Relaxed structures: Cd5Hg2SeTe6

In Cd5Hg2SeTe6, every Cd atom was replaced by Mg or Zn. Each began in the structure of Cd5Hg2SeTe6, and the atoms and the lattice relaxed within its symmetry.

Cd5Hg2SeTe6 (Imm2), relaxed in optB88-vdW (CP2K):
{"group": "Imm2", "cell": {"a": 4.67, "b": 32.659, "c": 6.577}, "sites": [["Cd", "2b", 0, 0.5, 0.0264], ["Cd", "4d", 0, 0.0661, 0.9969], ["Cd", "4d", 0, 0.2124, 0.9957], ["Hg", "4d", 0, 0.3577, 0.9944], ["Se", "2a", 0, 0, 0.7473], ["Te", "4d", 0, 0.1396, 0.7537], ["Te", "4d", 0, 0.2849, 0.7471], ["Te", "4d", 0, 0.4317, 0.7504]]}

Mg5Hg2SeTe6 (Imm2), relaxed in PBE (our DFT code):
{"group": "Imm2", "cell": {"a": 4.593, "b": 32.063, "c": 6.444}, "sites": [["Hg", "4d", 0, 0.3585, 0.006], ["Mg", "2b", 0, 0.5, 0.9667], ["Mg", "4d", 0, 0.0648, 0.0061], ["Mg", "4d", 0, 0.2129, 0.004], ["Se", "2a", 0, 0, 0.2537], ["Te", "4d", 0, 0.1393, 0.2402], ["Te", "4d", 0, 0.2847, 0.2558], ["Te", "4d", 0, 0.4334, 0.2526]]}

Zn5Hg2SeTe6 (Imm2), relaxed in PBE (our DFT code):
{"group": "Imm2", "cell": {"a": 4.412, "b": 30.952, "c": 6.24}, "sites": [["Hg", "4d", 0, 0.3571, 0.9921], ["Se", "2a", 0, 0, 0.7438], ["Te", "4d", 0, 0.1388, 0.7791], ["Te", "4d", 0, 0.2816, 0.7351], ["Te", "4d", 0, 0.4347, 0.7427], ["Zn", "2b", 0, 0.5, 0.0247], ["Zn", "4d", 0, 0.0634, 0.9958], ["Zn", "4d", 0, 0.2128, 0.9958]]}

Zn5Hg2SeTe6 (Imm2), relaxed in optB88-vdW (CP2K):
{"group": "Imm2", "cell": {"a": 4.433, "b": 31.162, "c": 6.264}, "sites": [["Hg", "4d", 0, 0.3566, 0.9897], ["Se", "2a", 0, 0, 0.7448], ["Te", "4d", 0, 0.1383, 0.78], ["Te", "4d", 0, 0.2809, 0.7325], ["Te", "4d", 0, 0.435, 0.7443], ["Zn", "2b", 0, 0.5, 0.0298], ["Zn", "4d", 0, 0.0632, 0.997], ["Zn", "4d", 0, 0.2123, 0.9941]]}

Zn5Hg2SeTe6 (Imm2), held on the lattice of Cd5Hg2SeTe6, relaxed in r2SCAN (our DFT code):
{"group": "Imm2", "cell": {"a": 4.603, "b": 32.197, "c": 6.486}, "sites": [["Hg", "4d", 0, 0.3576, 0.0008], ["Se", "2a", 0, 0, 0.2529], ["Te", "4d", 0, 0.1395, 0.2222], ["Te", "4d", 0, 0.2824, 0.2635], ["Te", "4d", 0, 0.4343, 0.2588], ["Zn", "2b", 0, 0.5, 0.9871], ["Zn", "4d", 0, 0.0633, 0.0068], ["Zn", "4d", 0, 0.2137, 0.003]]}

Zn5Hg2SeTe6 (Imm2), held on the lattice of Cd5Hg2SeTe6, relaxed in PBE (our DFT code):
{"group": "Imm2", "cell": {"a": 4.65, "b": 32.516, "c": 6.555}, "sites": [["Hg", "4d", 0, 0.3579, 0.9999], ["Se", "2a", 0, 0, 0.2529], ["Te", "4d", 0, 0.1396, 0.2223], ["Te", "4d", 0, 0.2826, 0.2629], ["Te", "4d", 0, 0.4342, 0.2593], ["Zn", "2b", 0, 0.5, 0.9888], ["Zn", "4d", 0, 0.0633, 0.0071], ["Zn", "4d", 0, 0.2139, 0.0026]]}

Zn5Hg2SeTe6 (Imm2), held on the lattice of Cd5Hg2SeTe6, relaxed in optB88-vdW (CP2K):
{"group": "Imm2", "cell": {"a": 4.67, "b": 32.659, "c": 6.577}, "sites": [["Hg", "4d", 0, 0.3577, 0.0014], ["Se", "2a", 0, 0, 0.2529], ["Te", "4d", 0, 0.1394, 0.2202], ["Te", "4d", 0, 0.2823, 0.2652], ["Te", "4d", 0, 0.4345, 0.2585], ["Zn", "2b", 0, 0.5, 0.9845], ["Zn", "4d", 0, 0.0634, 0.0058], ["Zn", "4d", 0, 0.214, 0.0052]]}
